Relaxed structures: GeSi7

One point defect at a time was put into GeSi7: Ge-on-Si antisite (site 1 of 3); Si-on-Ge antisite; Ge interstitial. The perfect cell has 32 atoms. Its lattice was held, and the atoms relaxed.

GeSi7 (R3), relaxed in PBE (GPAW):
{"group": "R3", "cell": {"a": 9.499, "c": 5.801}, "sites": [["Ge", "3a", 0, 0, 0.2049], ["Si", "3a", 0, 0, 0.7897], ["Si", "9b", 0.0349, 0.7638, 0.2696], ["Si", "9b", 0.098, 0.4022, 0.3989]]}

A neutral Ge-on-Si antisite (site 1 of 3) in GeSi7 (R3), 32-atom cell, relaxed in PBE (GPAW):
32
Lattice="4.7495 -2.7421 -7.7347 -4.7495 -2.7421 -7.7347 0 5.4843 -7.7347" pbc="T T T"
Si 0.028 0.043 -21.99
Ge -0.004 -0.003 -18.61
Si -0.013 -0.001 -16.203
Si 2.35 -0.261 -15.891
Si -0.973 2.177 -15.854
Si -1.399 -1.934 -15.848
Si -0.969 -3.288 -13.911
Ge 3.354 0.806 -13.918
Si -2.362 2.505 -13.921
Si 0.97 -2.218 -13.162
Si -2.417 0.29 -13.167
Si 1.403 1.973 -13.145
Ge -0.008 0.002 -12.793
Si -2.369 -2.985 -11.98
Si -1.38 3.54 -11.988
Si 3.777 -0.594 -11.942
Si 1.464 -3.547 -11.235
Si -3.791 0.51 -11.229
Si 2.334 3.03 -11.226
Si 0.003 -0.006 -10.387
Si -1.391 -1.938 -10.05
Si -0.975 2.166 -10.06
Si 2.369 -0.254 -10.032
Si 2.341 -2.47 -9.287
Si -3.292 -0.802 -9.3
Si 0.949 3.254 -9.294
Si 0.952 -2.222 -7.361
Si -2.411 0.283 -7.367
Si 1.452 1.944 -7.364
Ge -0.004 0.007 -6.986
Si 0.01 -0.01 -4.577
Ge 0.002 0.002 -1.19

A neutral Si-on-Ge antisite in GeSi7 (R3), 32-atom cell, relaxed in PBE (GPAW):
{"group": "R3", "cell": {"a": 9.499, "c": 23.204}, "sites": [["Ge", "3a", 0, 0, 0.0512], ["Ge", "3a", 0, 0, 0.301], ["Ge", "3a", 0, 0, 0.5507], ["Si", "3a", 0, 0, 0.1973], ["Si", "3a", 0, 0, 0.4472], ["Si", "3a", 0, 0, 0.7], ["Si", "3a", 0, 0, 0.8012], ["Si", "3a", 0, 0, 0.9473], ["Si", "9b", 0.0324, 0.7617, 0.0675], ["Si", "9b", 0.034, 0.7686, 0.8171], ["Si", "9b", 0.0345, 0.7632, 0.3171], ["Si", "9b", 0.0359, 0.7639, 0.5669], ["Si", "9b", 0.0976, 0.4018, 0.6], ["Si", "9b", 0.0981, 0.4016, 0.8497], ["Si", "9b", 0.0985, 0.4019, 0.3501], ["Si", "9b", 0.0997, 0.4017, 0.0996]]}

A neutral Ge interstitial in GeSi7 (R3), 32-atom cell, relaxed in PBE (GPAW):
33
Lattice="4.7495 -2.7421 -7.7347 -4.7495 -2.7421 -7.7347 0 5.4843 -7.7347" pbc="T T T"
Si -0.041 0.063 -21.988
Ge -0.009 0.073 -18.699
Si -0.742 0.083 -16.369
Ge 1.468 0.81 -15.954
Si -1.631 -2.021 -15.851
Si -1.159 2.357 -15.878
Si -1.105 -3.319 -13.923
Si -2.439 2.666 -13.904
Si 3.493 0.819 -13.79
Si 1.432 1.877 -13.334
Si 0.827 -2.202 -13.226
Si -2.484 0.396 -13.227
Ge -0.083 0.021 -12.957
Si -2.432 -3.076 -11.947
Si 3.866 -0.504 -11.863
Si -1.47 3.635 -11.939
Si 1.364 -3.425 -11.257
Si 2.327 2.862 -11.305
Si -3.709 0.634 -11.184
Si -0.008 -0.012 -10.557
Si -0.802 2.16 -10.171
Si -1.459 -1.863 -10.122
Si 2.306 -0.141 -10.136
Si 2.303 -2.406 -9.334
Si -3.334 -0.725 -9.301
Si 1.077 3.307 -9.333
Si -1.452 2.111 -7.916
Si 0.915 -2.222 -7.427
Si 1.275 1.978 -7.357
Si -2.474 0.107 -7.273
Ge -0.062 -0.059 -6.88
Si -0.024 0.032 -4.466
Ge -0.019 0.033 -1.226
